Computed properties of La2CuOsSi6 (Amm2)

This crystal was built from LaRuSi3 (I4mm) by replacing Ru by Cu, then replacing 50% of the Cu by Os in an ordered pattern.

Method
r2SCAN: meta-GGA DFT (our DFT code), gave the structure
PBEsol: plane-wave DFT (our DFT code), relaxed for itself
PET-OMAD-S: machine-learned potential, relaxed for itself

Computing times, on virtual CPUs of a shared Intel Xeon server
Method | k-points | One run
r2SCAN (our DFT code) | 6×6×5 | 4.1 min on 1 CPU
PBEsol (our DFT code) | 6×6×5 | 2.7 min on 1 CPU
rMS-RPBEl (VASP) | 6×6×5 | not given
r2SCAN+SOC (our DFT code) | 6×6×5 | 2.4 min on 6 CPUs
HSE03 (our DFT code) | 6×6×5 | 3.1 min on 8 CPUs
HSE06 (our DFT code) | 6×6×5 | 3.4 min on 8 CPUs
PET-OMAD-S | n/a | under 1 s on 1 CPU
One run is the wall time to compute the 10-atom cell from scratch, at fixed geometry with those k-points, plus any analysis of its bands, orbitals and charges, which differs between methods.

The density of states is a broadened average over interpolated bands, and can be 20% or more from the value at the Fermi level itself.

Structure
data_La2CuOsSi6
_symmetry_space_group_name_H-M 'Amm2'
_symmetry_Int_Tables_number 38
_cell_length_a 6.07
_cell_length_b 6.092
_cell_length_c 9.746
_cell_angle_alpha 90
_cell_angle_beta 90
_cell_angle_gamma 90
loop_
_atom_site_label
_atom_site_fract_x
_atom_site_fract_y
_atom_site_fract_z
Si1 0 0 0.4106
Si2 0.5 0 0.9091
Si3 0.253 0.2435 0.265
Os1 0.5 0 0.153
Cu1 0 0 0.6577
La1 0 0 0.9991
La2 0.5 0 0.5056

Properties
Property | r2SCAN | PBEsol | PET-OMAD-S
Formation energy (eV/atom) | −0.568 | −0.618 | −0.577
Volume per atom (Å³) | 18.02 | 17.57 | 17.43
Bulk modulus (GPa) | n/a | 116 | 107
Density of states within 0.4 eV of E_F (states/eV per atom) | 0.31 | 0.34 | n/a
Shear modulus (GPa) | n/a | 60 | 42
Debye temperature from elasticity (K) | n/a | 385 | 324

It has no band gap in r2SCAN. It has none in HSE03 or HSE06 either.

Stability
At 0 K, r2SCAN finds no imaginary vibration at the zone centre. Its r2SCAN energy of mixing from LaCuSi3 and LaOsSi3 in the I4mm structure is −24 meV/atom.